W3Zn2CdMg6 (Fmmm)

This crystal was derived from WZnAl2 (I4/mmm) by replacing 33.3% of the Zn by Cd in an ordered pattern, then replacing Al by Mg.

r2SCAN: meta-GGA DFT, gave the structure
HSE06: hybrid DFT, relaxed for itself
PET-OMAD-S: machine-learned potential, relaxed for itself

Computing times, on virtual CPUs of a shared AMD EPYC server
Method | k-points | One run
r2SCAN | 7×7×7 | 2.9 min on 1 CPU
r2SCAN+SOC | 7×7×7 | 4.6 min on 4 CPUs
HSE06 | 7×7×7 | 2.1 min on 12 CPUs
HSE12 | 7×7×7 | 2.3 min on 12 CPUs
PET-OMAD-S | n/a | under 1 s on 1 CPU
One run is the wall time to compute the 12-atom cell from scratch, at fixed geometry with those k-points, plus any analysis of its bands, orbitals and charges, which differs between methods.

A machine-learned potential finds that this structure, once disturbed, distorts and gains at least 203 meV per atom. HSE06 tends to make a metal's bands too wide and its moments too large, so a GGA is often nearer to measurement. The density of states is a broadened average over interpolated bands, and can be 20% or more from the value at the Fermi level itself.

Method | Formation energy (eV/atom) | Volume per atom (Å³) | Density of states within 0.4 eV of E_F (states/eV per atom) | Highest phonon at Γ (cm⁻¹)
r2SCAN | 0.579 | 17.20 | 0.79 | 347
HSE06 | 0.649 | 17.27 | 0.63 | n/a
PET-OMAD-S | 0.546 | 16.94 | n/a | 357

It has no band gap in r2SCAN, and the states at the Fermi level are mainly W d. It has none in HSE06 or HSE12 either.

At 0 K, r2SCAN finds no imaginary vibration at the zone centre, though PBEsol in a DFT program finds it unstable against strain. In r2SCAN it is unstable against its elements.

The crystal is orthorhombic (Fmmm). Its primitive cell in fractional coordinates:
a, b, c = 5.156, 5.156, 8.924 Å; α, β, γ = 100°, 80°, 66.5°
Mg 0.5816 0.9184 0.8368
Mg 0.9167 0.5833 0.1667
Mg 0.2517 0.2483 0.4965
Mg 0.0816 0.4184 0.8368
Mg 0.4167 0.0833 0.1667
Mg 0.7517 0.7483 0.4965
Cd 0.1667 0.8333 0.6667
Zn 0.5021 0.4979 0.9958
Zn 0.8312 0.1688 0.3376
W 0.992 0.008 0.016
W 0.3413 0.6587 0.3174
W 0.6667 0.3333 0.6667